Relaxed structures: Sb2SeTe2

The amount of P in a sheet of Sb2SeTe2 was varied, by putting it in place of one Se atom in cells of 35 and 20 atoms. In each cell the atoms and the in-plane lattice relaxed.

P substituting for Se in a sheet of Sb2SeTe2, 14.3% P, relaxed in PBE (VASP):
35
Lattice="-2.1057 10.9413 0 -8.4226 -7.2942 0 0 0 20.2449" pbc="T T F"
P -8.423 -4.863 6.463
Se -6.303 -1.231 6.484
Se -2.036 -1.195 6.466
Se -8.443 2.427 6.484
Se -4.205 2.452 6.484
Se -2.123 6.008 6.466
Se -6.369 6.128 6.466
Sb -8.415 -2.597 7.84
Sb -1.966 1.305 7.84
Sb -8.569 4.939 7.84
Sb -4.204 -2.43 7.918
Sb -4.217 4.869 7.918
Sb -2.108 8.503 7.918
Sb -6.317 1.216 7.966
Te -6.291 -3.646 9.983
Te -8.427 0.006 10.035
Te -4.215 -0.006 10.035
Te -6.31 3.648 10.035
Te -2.119 3.669 9.983
Te -4.211 7.294 10.003
Te -2.118 10.919 9.983
Sb -6.297 -1.194 11.977
Sb -8.414 2.404 11.977
Sb -4.24 2.438 11.977
Sb -8.423 -4.863 12.053
Sb -2.11 -1.219 12.058
Sb -6.312 6.077 12.058
Sb -2.106 6.083 12.058
Te -8.434 -2.441 13.783
Te -4.209 -2.414 13.803
Te -6.317 1.216 13.769
Te -2.091 1.211 13.783
Te -8.425 4.878 13.783
Te -4.227 4.856 13.803
Te -2.092 8.499 13.803

P substituting for Se in a sheet of Sb2SeTe2, 25% P, spin-polarized, relaxed in PBE (VASP):
20
Lattice="8.3667 0 0 -4.1834 7.2458 0 0 0 20.2449" pbc="T T F"
Se 4.183 2.463 6.433
Se -2.133 6.014 6.433
Se 2.133 6.014 6.433
P 0 2.415 6.498
Sb 1.979 1.273 7.865
Sb 6.388 1.273 7.865
Sb 0 4.7 7.865
Sb 4.183 4.831 7.903
Te 0 0.01 10.003
Te -2.083 3.618 10.003
Te 2.083 3.618 10.003
Te 4.183 0 10.089
Sb 0 2.415 12.049
Sb 4.183 2.387 12.02
Sb -2.067 6.052 12.02
Sb 2.067 6.052 12.02
Te 2.1 1.203 13.81
Te 6.267 1.203 13.81
Te 0 4.84 13.81
Te 4.183 4.831 13.811
